Crystal record: LaRhGe (P63/mmc)

The starting structure is a calculated one from the Alexandria database (agm002152673).

How was it computed?
We optimised the atoms and lattice with plane-wave r2SCAN in our DFT code, keeping the symmetry. We then ran the hybrid HSE06 (our DFT code) on the result. For comparison we relaxed it with PBEsol (our DFT code) and the machine-learned potential MACE-MPA-0.

Computing times, on virtual CPUs of a shared AMD EPYC server
Method | k-points | One run
r2SCAN (our DFT code) | 10×10×5 | 31 s on 1 CPU
r2SCAN (VASP) | 10×10×5 | not given
PBEsol (our DFT code) | 10×10×5 | 21 s on 1 CPU
r2SCAN+SOC (our DFT code) | 10×10×5 | 93 s on 1 CPU
HSE06 (our DFT code) | 10×10×5 | 53 s on 8 CPUs
HSEsol (our DFT code) | 10×10×5 | 42 s on 8 CPUs
MACE-MPA-0 | n/a | under 1 s on 1 CPU
One run is the wall time to compute the 6-atom cell from scratch, at fixed geometry with those k-points, plus any analysis of its bands, orbitals and charges, which differs between methods.

HSE06 tends to make a metal's bands too wide and its moments too large, so a GGA is often nearer to measurement. The density of states is a broadened average over interpolated bands, and can be 20% or more from the value at the Fermi level itself.

Where are the atoms?
The crystal is hexagonal (P63/mmc). Its primitive cell in POSCAR format:
LaRhGe
1.0
4.2632 0 0
-2.1316 3.692 0
0 0 8.5441
Ge Rh La
2 2 2
Direct
0.3333 0.6667 0.75
0.6667 0.3333 0.25
0.3333 0.6667 0.25
0.6667 0.3333 0.75
0 0 0
0 0 0.5

What does the calculation predict?
Property | Method and value
Formation energy (eV/atom) | r2SCAN gives −0.939, PBEsol gives −0.856, MACE-MPA-0 gives −0.891
Volume per atom (Å³) | r2SCAN gives 22.41, PBEsol gives 21.61, MACE-MPA-0 gives 22.72
Bulk modulus (GPa) | PBEsol gives 102, MACE-MPA-0 gives 77
Density of states at E_F (states/eV per atom) | r2SCAN gives 0.88, HSE06 gives 0.76, PBEsol gives 0.90
Highest phonon at Γ (cm⁻¹) | PBEsol gives 238, MACE-MPA-0 gives 205

It has no band gap in r2SCAN, and the states at the Fermi level are mainly Ge p and Rh d. It has none in HSE06 or HSEsol either.

What is known of its stability?
At 0 K, PBEsol finds no imaginary vibration at the zone centre.